Relaxed structures: CaSi2

In CaSi2, one Ca atom in 10 was replaced by Ba, La or Hf. All runs used one cell of 30 atoms, in which the atoms and the lattice relaxed.

CaSi2 (I41/amd), relaxed in r2SCAN:
{"group": "I4_1/amd", "origin": 2, "cell": {"a": 4.266, "c": 13.496}, "sites": [["Ca", "4a", 0, 0.25, 0.875], ["Si", "8e", 0, 0.25, 0.2901]]}

Ba substituting for Ca in CaSi2 (I41/amd), 1 in 10, relaxed in r2SCAN:
{"group": "I-4", "cell": {"a": 9.64, "c": 13.553}, "sites": [["Ba", "2c", 0, 0.5, 0.25], ["Ca", "2a", 0, 0, 0], ["Ca", "8g", 0.0985, 0.3017, 0.4987], ["Ca", "8g", 0.0995, 0.7992, 0.7495], ["Si", "4e", 0, 0, 0.4155], ["Si", "4f", 0, 0.5, 0.6649], ["Si", "8g", 0.0996, 0.8067, 0.1655], ["Si", "8g", 0.101, 0.3002, 0.9142], ["Si", "8g", 0.1042, 0.2911, 0.083], ["Si", "8g", 0.1052, 0.8056, 0.3362]]}

Ba substituting for Ca in CaSi2 (I41/amd), 1 in 10, relaxed in PBEsol:
{"group": "I-4", "cell": {"a": 9.534, "c": 13.497}, "sites": [["Ba", "2d", 0, 0.5, 0.75], ["Ca", "2a", 0, 0, 0], ["Ca", "8g", 0.0984, 0.6982, 0.5014], ["Ca", "8g", 0.0995, 0.2008, 0.2507], ["Si", "4e", 0, 0, 0.4152], ["Si", "4f", 0, 0.5, 0.1646], ["Si", "8g", 0.0989, 0.1937, 0.8347], ["Si", "8g", 0.1008, 0.7, 0.086], ["Si", "8g", 0.1041, 0.7089, 0.9165], ["Si", "8g", 0.1055, 0.1951, 0.6636]]}

La substituting for Ca in CaSi2 (I41/amd), 1 in 10, relaxed in r2SCAN:
{"group": "I-4", "cell": {"a": 9.594, "c": 13.473}, "sites": [["Ca", "2b", 0, 0, 0.5], ["Ca", "8g", 0.0995, 0.1997, 0.25], ["Ca", "8g", 0.1001, 0.7005, 0.0002], ["La", "2d", 0, 0.5, 0.75], ["Si", "4e", 0, 0, 0.085], ["Si", "4f", 0, 0.5, 0.165], ["Si", "8g", 0.0995, 0.699, 0.415], ["Si", "8g", 0.101, 0.1979, 0.6646], ["Si", "8g", 0.1013, 0.7028, 0.5852], ["Si", "8g", 0.1014, 0.1982, 0.8352]]}

La substituting for Ca in CaSi2 (I41/amd), 1 in 10, relaxed in PBEsol:
{"group": "I-4", "cell": {"a": 9.488, "c": 13.429}, "sites": [["Ca", "2a", 0, 0, 0], ["Ca", "8g", 0.0997, 0.1996, 0.25], ["Ca", "8g", 0.0999, 0.7003, 0.4998], ["La", "2d", 0, 0.5, 0.75], ["Si", "4e", 0, 0, 0.4149], ["Si", "4f", 0, 0.5, 0.1649], ["Si", "8g", 0.0996, 0.6991, 0.0852], ["Si", "8g", 0.1007, 0.1984, 0.8355], ["Si", "8g", 0.1012, 0.1986, 0.6647], ["Si", "8g", 0.1014, 0.7029, 0.9146]]}

Hf substituting for Ca in CaSi2 (I41/amd), 1 in 10, relaxed in r2SCAN:
{"group": "I-4", "cell": {"a": 9.493, "c": 13.349}, "sites": [["Ca", "2a", 0, 0, 0], ["Ca", "8g", 0.1014, 0.8006, 0.7512], ["Ca", "8g", 0.104, 0.2947, 0.5032], ["Hf", "2c", 0, 0.5, 0.25], ["Si", "4e", 0, 0, 0.4137], ["Si", "4f", 0, 0.5, 0.6651], ["Si", "8g", 0.0932, 0.3114, 0.0907], ["Si", "8g", 0.0934, 0.794, 0.3326], ["Si", "8g", 0.0964, 0.3027, 0.9177], ["Si", "8g", 0.1039, 0.7972, 0.163]]}

Hf substituting for Ca in CaSi2 (I41/amd), 1 in 10, relaxed in PBEsol:
{"group": "I-4", "cell": {"a": 9.392, "c": 13.329}, "sites": [["Ca", "2a", 0, 0, 0], ["Ca", "8g", 0.1015, 0.1993, 0.2486], ["Ca", "8g", 0.104, 0.7051, 0.4967], ["Hf", "2d", 0, 0.5, 0.75], ["Si", "4e", 0, 0, 0.4137], ["Si", "4f", 0, 0.5, 0.1651], ["Si", "8g", 0.0923, 0.206, 0.6673], ["Si", "8g", 0.0934, 0.6884, 0.9096], ["Si", "8g", 0.0965, 0.6977, 0.0823], ["Si", "8g", 0.1043, 0.2034, 0.837]]}
